Crystal record: SrAg2Ga (R-3m)

SrAg2Ga was built from SrCu2Ga (R-3m) by replacing Cu by Ag.

VASP relaxed the cell in r2SCAN, with PBE PAW potentials (Ga_d, Sr_sv, Ag), a 520 eV cutoff, Gaussian smearing of 0.1 eV. A copy was also relaxed with PBEsol (GPAW), the machine-learned potential PET-OMat-S and PBE+D3(BJ) (VASP).

Computing times, on virtual CPUs of a shared server
Method | k-points | One run
r2SCAN (VASP) | 11×11×11 | not given
r2SCAN (GPAW) | 11×11×11 | 4.5 min on 8 CPUs
PBEsol (GPAW) | 11×11×11 | 3.2 min on 2 CPUs
PBE+D3(BJ) (VASP) | 11×11×11 | not given
rSCAN (VASP) | 11×11×11 | not given
PET-OMat-S | n/a | under 1 s on 1 CPU
One run is the wall time to compute the 4-atom cell from scratch, at fixed geometry with those k-points, plus any analysis of its bands, orbitals and charges, which differs between methods.

The density of states is a broadened average over interpolated bands, and can be 20% or more from the value at the Fermi level itself. The Fermi velocity is from interpolated bands, which at times puts it 10 to 20% too low.

The crystal is trigonal (R-3m). Its primitive cell in POSCAR format:
SrAg2Ga
1.0
-2.2858 3.9591 0
2.2858 3.9591 0
-2.2858 -1.3197 -5.3962
Ag Ga Sr
2 1 1
Direct
0.1997 0.6007 0.401
0.8003 0.3993 0.599
0.5 0 0.5
0 0 0

Property | r2SCAN | PBEsol | PET-OMat-S | PBE+D3(BJ)
Formation energy (eV/atom) | −0.269 | −0.271 | −0.276 | −0.218
Volume per atom (Å³) | 24.42 | 23.73 | 25.19 | 23.65
Bulk modulus (GPa) | n/a | n/a | 42 | n/a
Density of states at E_F (states/eV per atom) | 0.46 | 0.49 | n/a | 0.51
Mean Fermi velocity (10⁵ m/s) | 7.3 | 7.1 | n/a | 6.8

It has no band gap in r2SCAN, and the states at the Fermi level are mainly Ga p, Ag p and Ag d.

At 0 K, PET-OMat-S finds a vibration that is very soft or unstable.